Relaxed structures: Ge

One point defect at a time was put into pure Ge: Ge vacancy (site 1 of 2); H interstitial; F interstitial. The perfect cell has 24 atoms. Its lattice was held, and the atoms relaxed.

A neutral Ge vacancy (site 1 of 2) in Ge (P43212), 24-atom cell, relaxed in PBE (GPAW):
{"group": "C2", "cell": {"a": 16.661, "b": 8.508, "c": 8.508, "beta": 120.71}, "sites": [["Ge", "2b", 0, 0.5837, 0.5], ["Ge", "4c", 0.0016, 0.3874, 0.2774], ["Ge", "4c", 0.0115, 0.9121, 0.809], ["Ge", "4c", 0.115, 0.7218, 0.2153], ["Ge", "4c", 0.1161, 0.9939, 0.5195], ["Ge", "4c", 0.1219, 0.498, 0.0245], ["Ge", "4c", 0.1231, 0.7691, 0.7232], ["Ge", "4c", 0.125, 0.2213, 0.7207], ["Ge", "4c", 0.1586, 0.3289, 0.3005], ["Ge", "4c", 0.2442, 0.9033, 0.2385], ["Ge", "4c", 0.2447, 0.5801, 0.5087], ["Ge", "4c", 0.2499, 0.0988, 0.0225]]}

A neutral H interstitial in Ge (P43212), 24-atom cell, relaxed in PBE (GPAW):
25
Lattice="-6.0161 6.0161 0 -6.0161 -6.0161 0 6.0161 0 7.1627" pbc="T T T"
Ge -5.53 -5.551 0.026
Ge -5.267 3.982 0.017
Ge -5.303 -2.013 0.053
Ge -5.491 0.494 0.055
Ge -2.609 -3.512 1.565
Ge -5.078 -3.83 1.819
Ge -8.302 -1.028 1.789
Ge -2.267 -1.029 1.789
Ge -5.002 2.218 1.827
Ge -2.51 2.476 1.781
H -1.967 -3.982 3.032
Ge -4.1 -0.886 3.546
Ge 1.929 -0.834 3.58
Ge -6.607 -0.596 3.61
Ge -0.571 -0.579 3.591
Ge -0.859 1.926 3.618
Ge -6.33 1.886 3.982
Ge -3.924 0.982 5.296
Ge -3.593 -2.563 5.365
Ge 2.184 0.957 5.381
Ge -3.585 3.491 5.396
Ge -1.072 3.724 5.415
Ge -1.115 -2.17 5.466
Ge -1.988 0.683 7.066
Ge 4.002 0.757 7.147

A neutral F interstitial in Ge (P43212), 24-atom cell, relaxed in PBE (GPAW):
25
Lattice="-6.0161 6.0161 0 -6.0161 -6.0161 0 6.0161 0 7.1627" pbc="T T T"
Ge -5.287 -1.928 0.017
Ge -5.431 0.573 0.032
Ge -2.645 -3.372 1.277
Ge -5.069 -3.754 1.743
Ge -2.2 -0.939 1.733
Ge -2.457 2.523 1.738
Ge -8.223 -0.986 1.787
Ge -4.948 2.293 1.809
F -2.059 -3.948 3.025
Ge -4.016 -0.86 3.509
Ge -0.488 -0.555 3.537
Ge 2.009 -0.787 3.567
Ge -6.504 -0.556 3.592
Ge -0.808 1.952 3.582
Ge -6.175 1.91 4.015
Ge -3.516 -2.507 5.343
Ge -3.811 1.006 5.256
Ge 2.219 1.023 5.345
Ge -1.034 -2.137 5.417
Ge -3.502 3.538 5.389
Ge -0.98 3.757 5.378
Ge -1.929 0.658 7.015
Ge -5.475 0.528 7.127
Ge 4.06 0.83 7.083
Ge 0.822 4.048 7.156
